Relaxed structures: HfTiS2Se2

One point defect at a time was put into HfTiS2Se2: Se-on-S antisite; Se vacancy. The perfect cell has 24 atoms. Its lattice was held, and the atoms relaxed.

HfTiS2Se2 (P2/m), relaxed in rev-vdW-DF2 (VASP):
{"group": "P2/m", "cell": {"a": 5.953, "b": 3.559, "c": 6.175, "beta": 90.77}, "sites": [["Hf", "1a", 0, 0, 0], ["S", "2m", 0.2323, 0, 0.6609], ["Se", "2n", 0.2738, 0.5, 0.1804], ["Ti", "1f", 0, 0.5, 0.5]]}

A neutral Se-on-S antisite in HfTiS2Se2 (P2/m), 24-atom cell, relaxed in r2SCAN+D3(BJ) (VASP):
24
Lattice="-5.9281 0 6.1545 6.0172 0 6.2344 -5.9727 7.1596 -0.04" pbc="T T T"
Se -1.582 1.788 1.11
S 1.389 0 2.123
S -4.585 3.595 2.059
Ti 0.023 1.79 3.101
Ti -5.95 5.37 3.061
S -1.329 0 4.089
S -1.33 3.574 4.085
Se -4.337 1.785 5.045
Se 1.635 1.795 5.1
Se -4.338 5.365 5.06
Hf -5.899 0 6.183
Hf 0.046 0 6.194
Hf -5.929 3.579 6.152
Hf 0.044 3.581 6.192
Se -7.513 5.364 7.247
Se -1.54 1.796 7.287
Se -1.538 5.372 7.304
S 1.418 0 8.308
S -4.54 3.564 8.253
Ti -5.88 5.344 9.239
Ti 0.093 1.815 9.279
Se -1.44 0 10.28
S -1.285 3.585 10.279
Se -4.292 5.375 11.239

A neutral Se-on-S antisite in HfTiS2Se2 (P2/m), 24-atom cell, relaxed in rev-vdW-DF2 (VASP):
24
Lattice="-5.9094 0 6.1357 5.9958 0 6.2131 -5.9526 7.1173 -0.0387" pbc="T T T"
Se -1.616 1.777 1.109
S 1.409 0 2.118
S -4.544 3.575 2.054
Ti 0.022 1.777 3.092
Ti -5.931 5.34 3.053
S -1.351 0 4.074
S -1.352 3.554 4.068
Se -4.284 1.775 5.026
Se -4.288 5.332 5.04
Se 1.665 1.785 5.079
Hf -5.912 3.557 6.133
Hf -5.881 0 6.164
Hf 0.045 0 6.176
Hf 0.041 3.56 6.172
Se -7.526 5.333 7.23
Se -1.574 1.785 7.269
Se -1.573 5.34 7.283
S -4.501 3.542 8.229
S 1.439 0 8.283
Ti 0.097 1.808 9.25
Ti -5.856 5.31 9.211
Se -1.467 0 10.243
S -1.309 3.563 10.243
Se -4.241 5.342 11.2

A neutral Se vacancy in HfTiS2Se2 (P2/m), 24-atom cell, relaxed in r2SCAN+D3(BJ) (VASP):
23
Lattice="-5.9281 0 6.1545 6.0172 0 6.2344 -5.9727 7.1596 -0.04" pbc="T T T"
Se -1.662 1.79 0.938
S -4.602 3.597 2.027
S 1.378 0.073 2.111
Ti -0.124 1.79 2.777
Ti -5.917 5.46 3.135
S -1.232 0.106 4.137
S -1.232 3.474 4.137
Se -4.248 1.79 4.999
Se -4.306 5.471 5.109
Hf -5.845 0.022 6.058
Hf -5.845 3.558 6.058
Hf -6.099 6.97 6.334
Hf -0.126 3.769 6.374
Se -1.545 1.79 7.272
Se -7.578 5.257 7.31
Se -1.605 5.482 7.349
S -4.557 7.142 8.221
S -4.55 3.507 8.266
Ti 0.085 1.79 9.288
Ti -5.872 5.279 9.33
S -7.239 7.152 10.242
S -1.266 3.587 10.282
Se -4.262 5.268 11.303

A neutral Se vacancy in HfTiS2Se2 (P2/m), 24-atom cell, relaxed in rev-vdW-DF2 (VASP):
23
Lattice="-5.9094 0 6.1357 5.9958 0 6.2131 -5.9526 7.1173 -0.0387" pbc="T T T"
Se -1.687 1.779 0.942
S -4.559 3.575 2.027
S 1.401 0.076 2.112
Ti -0.131 1.779 2.773
Ti -5.894 5.433 3.122
S -1.267 0.096 4.114
S -1.267 3.463 4.114
Se -4.197 1.779 4.977
Se -4.256 5.442 5.085
Hf -5.82 0.019 6.037
Hf -5.82 3.54 6.037
Hf -0.116 3.73 6.349
Hf -6.069 6.946 6.31
Se -1.588 1.779 7.265
Se -7.576 5.234 7.289
Se -1.624 5.442 7.327
S -4.508 3.482 8.247
S -4.515 7.101 8.202
Ti 0.079 1.779 9.265
Ti -5.851 5.243 9.297
S -1.29 3.569 10.25
S -7.242 7.107 10.211
Se -4.213 5.234 11.26
